Relaxed structures: Ga4Al3P2As5

In Ga4Al3P2As5, one P atom in 4 (next to 2 Al and 2 Ga) was replaced by C or Ge. All runs used one cell of 28 atoms, in which the atoms and the lattice relaxed.

Ga4Al3P2As5 (P1), relaxed in r2SCAN:
28
Lattice="6.5795 1.9856 0.0021 0.0006 7.9407 0.0003 -1.1928 -3.97 11.8334" pbc="T T T"
P 4.192 1.986 0.437
P 4.193 5.956 0.437
Ga 3.618 3.971 1.645
Ga 3.619 7.941 1.645
As 1.206 0 2.082
As 1.206 3.971 2.082
Al 0.621 1.985 3.375
Al 0.621 5.956 3.375
As 4.79 3.971 3.805
As 4.791 7.941 3.805
Ga 4.208 1.986 5.115
Ga 4.208 5.956 5.116
As 1.79 1.986 5.524
As 1.79 5.956 5.524
Ga 1.14 0 6.795
Ga 1.14 3.97 6.795
P 5.378 1.986 7.182
P 5.378 5.956 7.182
Al 4.805 0 8.385
Al 4.805 3.971 8.385
As 2.405 0.001 8.899
As 2.406 3.971 8.899
Al 1.827 -1.985 10.205
Al 1.827 1.986 10.205
As -0.606 -1.985 10.541
As -0.605 1.985 10.541
Ga 5.325 -1.985 11.819
Ga 5.326 1.986 11.819

Ga4Al3P2As5 (P1), relaxed in PBEsol:
28
Lattice="6.5705 1.9838 0.0028 0.0011 7.9315 0.0006 -1.1903 -3.9651 11.8144" pbc="T T T"
P 4.188 1.984 0.443
P 4.189 5.95 0.443
Ga 3.615 3.967 1.641
Ga 3.615 7.932 1.641
As 1.206 0 2.073
As 1.206 3.966 2.074
Al 0.621 1.983 3.37
Al 0.622 5.949 3.371
As 4.782 3.967 3.8
As 4.782 7.933 3.8
Ga 4.203 1.984 5.108
Ga 4.204 5.949 5.109
As 1.79 1.984 5.519
As 1.79 5.949 5.519
Ga 1.136 0 6.785
Ga 1.137 3.966 6.786
P 5.372 1.984 7.168
P 5.373 5.95 7.169
Al 4.8 0.001 8.368
Al 4.8 3.967 8.368
As 2.402 0.002 8.884
As 2.402 3.967 8.884
Al 1.827 -1.982 10.194
Al 1.828 1.984 10.194
As -0.606 -1.983 10.524
As -0.605 1.983 10.525
Ga 5.316 -1.982 11.798
Ga 5.316 1.984 11.799

C substituting for P (next to 2 Al and 2 Ga) in Ga4Al3P2As5 (P1), 1 in 4, relaxed in r2SCAN:
28
Lattice="6.5082 1.9423 -0.015 -0.002 7.7758 0.0004 -1.2096 -3.8871 11.7738" pbc="T T T"
P 4.157 5.837 0.404
P 4.166 1.937 0.453
Ga 3.587 3.906 1.652
Ga 3.6 7.756 1.676
As 1.175 3.895 2.012
As 1.197 -0.009 2.071
Al 0.596 1.953 3.365
Al 0.612 5.82 3.399
As 4.72 3.943 3.828
As 4.72 7.727 3.862
Ga 4.14 1.962 5.126
Ga 4.273 5.817 5.414
As 1.719 1.999 5.519
As 1.784 5.771 5.533
Ga 1.069 -0.016 6.763
Ga 0.76 3.906 6.851
P 5.276 1.944 7.176
C 5.279 5.83 7.159
Al 4.777 4.145 8.138
Al 4.804 -0.26 8.151
As 2.368 3.915 8.747
As 2.421 -0.029 8.802
Al 1.82 1.96 10.093
Al 1.787 -1.962 10.152
As -0.635 -1.972 10.403
As -0.621 1.972 10.373
Ga 5.242 1.952 11.648
Ga 5.263 5.82 11.73

C substituting for P (next to 2 Al and 2 Ga) in Ga4Al3P2As5 (P1), 1 in 4, relaxed in PBEsol:
28
Lattice="6.4918 1.9406 -0.0185 -0.0019 7.7685 0.0008 -1.213 -3.8828 11.7541" pbc="T T T"
P 4.147 5.832 0.407
P 4.157 1.935 0.459
Ga 3.58 3.903 1.648
Ga 3.594 7.749 1.674
As 1.17 3.892 2.002
As 1.193 -0.009 2.064
Al 0.596 1.953 3.362
Al 0.608 5.814 3.397
As 4.703 3.944 3.825
As 4.7 7.717 3.861
Ga 4.13 1.963 5.117
Ga 4.258 5.812 5.401
As 1.713 2.003 5.522
As 1.779 5.76 5.533
Ga 1.059 -0.016 6.746
Ga 0.751 3.903 6.835
C 5.265 5.825 7.136
P 5.255 1.942 7.171
Al 4.788 -0.263 8.123
Al 4.761 4.145 8.111
As 2.359 3.912 8.724
As 2.412 -0.03 8.785
Al 1.78 -1.962 10.138
Al 1.814 1.96 10.076
As -0.628 1.971 10.348
As -0.645 -1.97 10.379
Ga 5.221 1.951 11.618
Ga 5.242 5.815 11.703

Ge substituting for P (next to 2 Al and 2 Ga) in Ga4Al3P2As5 (P1), 1 in 4, relaxed in r2SCAN:
28
Lattice="6.5921 1.9781 -0.0117 -0.0093 7.9432 0.0022 -1.2163 -3.9669 11.9336" pbc="T T T"
Ga 6.522 5.945 0.03
P 4.188 1.986 0.399
P 4.185 5.95 0.437
Ga 3.616 3.953 1.637
Ga 3.611 7.954 1.624
As 1.207 0.002 2.087
As 1.208 3.964 2.129
Al 0.615 1.973 3.415
Al 0.615 5.964 3.403
As 4.783 3.956 3.795
As 4.783 7.944 3.778
Ga 4.223 1.969 5.133
Ga 4.232 5.96 5.113
As 1.792 5.959 5.55
As 1.809 1.97 5.557
Ga 1.137 -0.008 6.846
Ga 1.159 3.964 6.832
P 5.38 1.983 7.217
Ge 5.361 5.962 7.233
Al 4.774 0.04 8.488
Al 4.795 3.929 8.493
As 2.363 0.025 8.977
As 2.379 3.961 8.975
Al 1.8 -1.981 10.265
Al 1.779 1.993 10.304
As -0.634 -1.957 10.656
As -0.65 1.972 10.679
Ga 5.304 -1.98 11.906

Ge substituting for P (next to 2 Al and 2 Ga) in Ga4Al3P2As5 (P1), 1 in 4, relaxed in PBEsol:
28
Lattice="6.5819 1.9752 -0.012 -0.0091 7.9311 0.0027 -1.2153 -3.9602 11.9183" pbc="T T T"
Ga 6.51 5.935 0.035
P 4.183 1.984 0.4
P 4.179 5.941 0.442
Ga 3.611 3.946 1.632
Ga 3.607 7.943 1.617
As 1.206 0.002 2.077
As 1.209 3.958 2.127
Al 0.614 1.968 3.413
Al 0.615 5.956 3.402
As 4.771 3.95 3.79
As 4.773 7.932 3.77
Ga 4.218 1.965 5.126
Ga 4.226 5.952 5.104
As 1.794 5.95 5.548
As 1.809 1.967 5.555
Ga 1.133 -0.008 6.839
Ga 1.156 3.957 6.824
P 5.373 1.981 7.203
Ge 5.352 5.953 7.224
Al 4.766 0.045 8.474
Al 4.789 3.92 8.479
As 2.358 0.029 8.965
As 2.374 3.953 8.961
Al 1.798 -1.978 10.252
Al 1.774 1.992 10.298
As -0.635 -1.95 10.643
As -0.653 1.968 10.668
Ga 5.291 -1.974 11.887
